Monoclinic TaTiHf3NbSi4 from first principles

This crystal was built from TiNb2Si2 (P4/mbm) by replacing 50% of the Ti by Ta in an ordered pattern, then replacing 75% of the Nb by Hf in an ordered pattern.

How was it computed?
Structure relaxed by r2SCAN in a DFT program. Relaxed separately: PBEsol and the machine-learned potential PET-OMat-S.

Computing times, on virtual CPUs of a shared AMD EPYC server
Method | k-points | One run
r2SCAN | 5×5×10 | 2.3 min on 1 CPU
PBEsol | 5×5×10 | 92 s on 1 CPU
r2SCAN+D3(BJ) | 5×5×10 | 70 s on 1 CPU
PET-OMat-S | n/a | under 1 s on 1 CPU
One run is the wall time to compute the 10-atom cell from scratch, at fixed geometry with those k-points, plus any analysis of its bands, orbitals and charges, which differs between methods.

The density of states is a broadened average over interpolated bands, and can be 20% or more from the value at the Fermi level itself.

Where are the atoms?
The crystal is monoclinic (Pm). Its primitive cell in POSCAR format:
TaTiHf3NbSi4
1.0
-6.7733 -0.021 0
-0.021 -6.7825 0
0 0 3.6326
Si Ta Ti Hf Nb
4 1 1 3 1
Direct
0.3746 0.8756 0
0.6198 0.1305 0
0.1316 0.3723 0
0.8736 0.6231 0
0.9998 0.0006 0
0.4991 0.5005 0
0.1744 0.6743 0.5
0.829 0.3226 0.5
0.6741 0.8301 0.5
0.3241 0.1704 0.5

What is known of its stability?
At 0 K, r2SCAN finds no imaginary vibration at the zone centre.

What does the calculation predict?
Formation energy (eV/atom): r2SCAN gives −0.822, PBEsol gives −0.838, PET-OMat-S gives −0.774
Volume per atom (Å³): r2SCAN gives 16.69, PBEsol gives 16.40, PET-OMat-S gives 16.89
Bulk modulus (GPa): PBEsol gives 173, PET-OMat-S gives 163
Density of states within 0.4 eV of E_F (states/eV per atom): r2SCAN gives 0.48, PBEsol gives 0.52
Shear modulus (GPa): PBEsol gives 116, PET-OMat-S gives 102
Debye temperature from elasticity (K): PBEsol gives 445, PET-OMat-S gives 420

It has no band gap in r2SCAN.